Zr4V4SiGe3 (Pm)

This crystal was derived from ZrMoSi (Pnma) by replacing 75% of the Si by Ge in an ordered pattern, then replacing Mo by V.

Method
The DFT code relaxed the cell in r2SCAN, with the DFT code's soft PAW datasets, plane waves to 500 eV, Gaussian smearing of 0.1 eV. A copy was also relaxed with the hybrid HSE06 and PBEsol.

Computing times, on virtual CPUs of a shared AMD EPYC server
Method | k-points | One run
r2SCAN | 5×9×4 | 2.5 min on 1 CPU
PBEsol | 5×9×4 | 1.8 min on 1 CPU
r2SCAN+SOC | 5×9×4 | 3 min on 2 CPUs
HSE06 | 5×9×4 | 1.9 min on 8 CPUs
HISS | 5×9×4 | 1.8 min on 8 CPUs
One run is the wall time to compute the 12-atom cell from scratch, at fixed geometry with those k-points, plus any analysis of its bands, orbitals and charges, which differs between methods.

HSE06 tends to make a metal's bands too wide and its moments too large, so a GGA is often nearer to measurement. The density of states is a broadened average over interpolated bands, and can be 20% or more from the value at the Fermi level itself.

Structure
The crystal is monoclinic (Pm). Its primitive cell in POSCAR format:
Zr4V4SiGe3
1.0
6.8304 0 0.0101
0 3.5857 0
0.0116 0 8.1952
Ge Si Zr V
3 1 4 4
Direct
0.7535 0.25 0.3604
0.2468 0.75 0.6383
0.7458 0.75 0.8624
0.255 0.25 0.1382
0.5515 0.25 0.6658
0.4477 0.75 0.3308
0.9548 0.75 0.1661
0.0516 0.25 0.8361
0.6166 0.25 0.0557
0.3763 0.75 0.9486
0.8793 0.75 0.5546
0.1212 0.25 0.4429

Stability
At 0 K, PBEsol finds no imaginary vibration at the zone centre.

Properties
Formation energy (eV/atom): r2SCAN gives −0.734, HSE06 gives −0.795, PBEsol gives −0.724
Volume per atom (Å³): r2SCAN gives 16.73, HSE06 gives 16.54, PBEsol gives 16.32
Bulk modulus (GPa): r2SCAN gives 159, PBEsol gives 162
Density of states within 0.4 eV of E_F (states/eV per atom): r2SCAN gives 0.63, HSE06 gives 0.44, PBEsol gives 0.70
Shear modulus (GPa): r2SCAN gives 94, PBEsol gives 92
Debye temperature from elasticity (K): r2SCAN gives 483, PBEsol gives 476

It has no band gap in r2SCAN, and the states at the Fermi level are mainly V d and Zr d. It has none in HSE06 or HISS either.